Relaxed structures: Be2ZnCd3Te6

One point defect at a time was put into Be2ZnCd3Te6: Zn-on-Be antisite (site 2 of 2); Zn-on-Cd antisite (site 1 of 3); Te vacancy (site 4 of 6). The perfect cell has 36 atoms. Its lattice was held, and the atoms relaxed.

Be2ZnCd3Te6 (P1), relaxed in r2SCAN:
36
Lattice="-6.5032 6.5331 3.1162 -6.5058 -6.5376 3.1205 0.0003 -0.0041 12.4741" pbc="T T T"
Te -2.179 -0.115 1.792
Be -4.346 -0.046 3.142
Te -8.676 2.109 4.422
Te -4.328 1.959 4.51
Te -8.585 -1.97 4.582
Te -4.427 -1.995 4.602
Cd -10.837 -2.132 6.248
Zn -6.511 -2.094 6.232
Cd -2.164 -2.13 6.248
Cd -10.814 2.133 6.25
Cd -2.142 2.135 6.25
Be -6.498 -6.523 6.251
Cd -6.525 2.105 6.262
Te -6.509 -4.427 7.543
Te -6.416 4.565 7.699
Te -6.515 -0.118 8.029
Te -10.833 -0.004 8.078
Te -2.16 -0.003 8.078
Be -8.683 -0.049 9.379
Be -4.328 0.012 9.368
Te -8.665 1.956 10.747
Te -4.34 2.108 10.659
Te -8.763 -1.998 10.839
Te -4.249 -1.971 10.819
Zn -10.847 -2.097 12.469
Cd -6.5 -2.133 12.485
Zn -2.175 -2.095 12.47
Cd -10.861 2.103 12.499
Cd -6.478 2.132 12.487
Cd -2.188 2.104 12.499
Be -6.513 6.486 12.495
Te -6.497 -4.58 13.867
Te -6.594 4.537 13.955
Te -10.851 -0.121 14.266
Te -6.496 -0.006 14.315
Be -8.664 0.009 15.604

A neutral Zn-on-Be antisite (site 2 of 2) in Be2ZnCd3Te6 (P1), 36-atom cell, relaxed in PBEsol:
36
Lattice="-6.4385 6.4663 3.0852 -6.4405 -6.47 3.0888 0.0003 -0.0034 12.3484" pbc="T T T"
Te -2.168 -0.117 1.789
Be -4.297 -0.044 3.106
Be -0.013 0.013 3.083
Te -8.587 2.072 4.393
Te -8.513 -1.952 4.523
Te -4.271 1.935 4.47
Te -4.376 -1.967 4.559
Zn -6.465 -2.089 6.135
Cd -10.729 -2.118 6.186
Cd -10.707 2.12 6.194
Cd -6.454 2.099 6.182
Te -6.429 -4.381 7.443
Te -6.333 4.519 7.601
Te -6.584 -0.122 7.877
Te -1.996 -0.002 7.928
Te -10.759 -0.005 7.993
Zn -4.301 0.016 9.24
Cd -8.557 4.333 9.244
Cd -8.53 -4.329 9.256
Be -8.646 -0.05 9.265
Te -8.576 1.928 10.63
Te -4.307 2.211 10.629
Te -8.676 -1.968 10.727
Te -4.211 -2.069 10.789
Zn -10.735 -2.024 12.346
Cd -6.465 -2.127 12.392
Zn -2.142 -2.092 12.382
Cd -10.751 2.055 12.356
Cd -6.446 2.128 12.394
Cd -2.163 2.077 12.399
Te -6.442 -4.547 13.751
Te -6.537 4.506 13.833
Te -10.709 -0.1 14.141
Te -6.425 -0.003 14.183
Be -8.564 0.011 15.441
Be -12.831 -0.048 15.456

A neutral Zn-on-Cd antisite (site 1 of 3) in Be2ZnCd3Te6 (P1), 36-atom cell, relaxed in PBEsol:
36
Lattice="-6.4385 6.4663 3.0852 -6.4405 -6.47 3.0888 0.0003 -0.0034 12.3484" pbc="T T T"
Te -2.134 -0.121 1.761
Be -4.297 -0.021 3.063
Te -4.271 1.954 4.448
Te -8.59 2.087 4.383
Te -4.383 -1.954 4.535
Te -8.481 -1.924 4.508
Cd -10.732 -2.094 6.146
Zn -6.442 -2.064 6.168
Cd -2.158 -2.116 6.209
Cd -10.715 2.112 6.192
Cd -6.448 2.087 6.196
Cd -2.109 2.113 6.185
Te -6.424 -4.38 7.465
Te -6.363 4.515 7.632
Te -6.454 -0.111 7.965
Te -10.709 -0.006 8.011
Te -2.169 0.01 8.02
Be -12.865 0.007 9.268
Be -8.579 -0.044 9.317
Be -4.319 0.024 9.306
Te -4.211 -1.955 10.722
Te -8.489 1.939 10.715
Te -4.399 2.077 10.652
Te -8.687 -1.992 10.756
Zn -2.119 -2.091 12.317
Zn -6.43 2.098 12.341
Zn -10.762 -2.102 12.38
Cd -6.436 -2.115 12.385
Cd -10.73 2.089 12.37
Cd -2.189 2.092 12.378
Be -6.456 6.385 12.355
Te -6.45 -4.562 13.737
Te -6.517 4.374 13.722
Te -10.747 -0.109 14.125
Te -6.425 0.098 14.088
Be -8.566 0.037 15.407

A neutral Te vacancy (site 4 of 6) in Be2ZnCd3Te6 (P1), 36-atom cell, relaxed in PBEsol:
35
Lattice="-6.4385 6.4663 3.0852 -6.4405 -6.47 3.0888 0.0003 -0.0034 12.3484" pbc="T T T"
Cd -4.337 -4.306 2.995
Be -4.882 0.027 3.349
Te -8.615 2.246 4.34
Te -8.498 -2.061 4.354
Te -4.254 2.018 4.395
Te -4.379 -1.944 4.514
Cd -10.67 -2.045 6.028
Zn -6.541 -1.989 6.056
Cd -6.467 2.138 6.126
Cd -2.127 -2.025 6.159
Cd -2.11 2.095 6.199
Te -6.458 -4.329 7.407
Te -6.277 4.529 7.638
Te -6.405 -0.064 7.886
Te -10.541 0.035 7.919
Te -2.149 0.015 8.022
Be -8.473 -0.013 9.25
Be -4.323 0.057 9.276
Be -12.246 0.071 9.567
Te -8.551 1.99 10.591
Te -8.646 -1.959 10.703
Te -4.267 -1.945 10.691
Te -4.129 2.046 10.656
Cd -10.733 2.113 12.339
Cd -6.353 2.194 12.285
Be -6.439 -6.453 12.39
Cd -6.454 -2.202 12.416
Zn -10.654 -2.134 12.428
Zn -2.2 -1.828 12.363
Cd -2.228 0.78 12.672
Te -6.554 4.524 13.796
Te -6.631 -4.562 13.862
Te -10.78 -0.072 14.114
Te -6.615 0.05 14.098
Be -8.681 0.05 15.48

A neutral Te vacancy (site 4 of 6) in Be2ZnCd3Te6 (P1), 36-atom cell, relaxed in r2SCAN:
35
Lattice="-6.5032 6.5331 3.1162 -6.5058 -6.5376 3.1205 0.0003 -0.0041 12.4741" pbc="T T T"
Cd -4.37 -4.352 3.033
Be -4.962 0.025 3.418
Te -8.589 -2.042 4.436
Te -4.306 2.029 4.444
Te -8.703 2.283 4.383
Te -4.429 -1.963 4.566
Cd -10.795 -2.071 6.097
Zn -6.605 -2.008 6.127
Cd -2.149 -2.049 6.226
Cd -6.542 2.165 6.192
Cd -2.132 2.115 6.257
Te -6.52 -4.38 7.483
Te -6.344 4.587 7.713
Te -6.476 -0.064 7.965
Te -10.658 0.032 8.008
Te -2.167 0.015 8.092
Be -8.564 -0.016 9.352
Be -4.366 0.055 9.37
Be -12.356 0.075 9.68
Te -8.636 2.007 10.7
Te -4.192 2.069 10.744
Te -8.731 -1.985 10.813
Te -4.312 -1.968 10.793
Cd -6.414 2.205 12.41
Zn -10.76 -2.158 12.545
Cd -6.515 -2.227 12.539
Zn -2.223 -1.831 12.48
Cd -10.837 2.135 12.469
Cd -2.233 0.782 12.746
Te -6.62 4.558 13.927
Te -6.661 -4.615 13.983
Te -10.88 -0.081 14.247
Te -6.67 0.043 14.248
Be -12.999 -0.001 15.633
Be -8.764 0.056 15.643
